Magnetic moments of V4Ni4Si5P2 (I4/mmm)

The starting structure is that of Co4Ti4Si7 (I4/mmm), with Ti replaced by V, the Si on one of its sites replaced by P, and Co replaced by Ni.

VASP relaxed the atoms and the lattice in PBE, with PBE PAW potentials (Si, P, V_pv, Ni_pv), a 520 eV cutoff, Gaussian smearing of 0.1 eV and 6×6×6 k-points along the computed cell's own vectors. The spins are collinear and spin–orbit coupling is left out, so no moment has an orbital part. An atom's moment is the part within a sphere round it, so the atoms' moments needn't add up to the cell's.

Computing times, on virtual CPUs of a shared Intel Xeon server
Method | k-points | Work | Runs | Total CPU time
PBE (VASP) | 6×6×6 | 1 cell of 30 atoms, relaxed | 2 | 4.1 h
A total includes any relaxation, mostly from another method's geometry, and further runs for band edges, spin states, other properties or references, whose cells and meshes can differ.

The PBE formation energy is against the pure elements, each relaxed by the same method, and has no fitted corrections. In a test on known compounds, such values lay typically 0.05 eV per atom from measured enthalpies, and over 0.18 in one case of ten. It doesn't show whether the crystal is stable against other compounds.

The crystal is tetragonal, I4/mmm (No. 139), with a = 12.283 Å, c = 4.873 Å. These and the sites are of the conventional cell, and the computed one has 30 atoms.

Element | Site | Position | Spin moment in PBE (μB)
Si | 8h | 0.2979, 0.2979, 0 | 0.00
Si | 8i | 0, 0.2733, 0 | 0.00
Si | 4e | 0, 0, 0.2499 | 0.00
P | 8j | 0.0966, 1/2, 0 | 0.00
V | 8h | 0.1327, 0.1327, 0 | 0.00
V | 8j | 0, 0.1860, 1/2 | 0.00
Ni | 16k | 0.1459, 0.3541, 1/4 | 0.00

Net spin moment of the 30-atom cell: PBE gives 0.00 μB
Formation energy: PBE gives −0.479 eV/atom
Volume: PBE gives 12.25 Å³ per atom

In PBE the state given has no atom with a moment of 0.1 μB or more, and no gap or one of under 0.1 eV. Its spins started with sizes of 2.5 μB on V and 1.5 μB on Ni. The crystal was relaxed from a start with parallel spins. No antiparallel start was tried, and one might keep its moments. The relaxation kept the symmetry of the atoms and their starting spins. Any distortions of under 0.02 Å were then averaged out.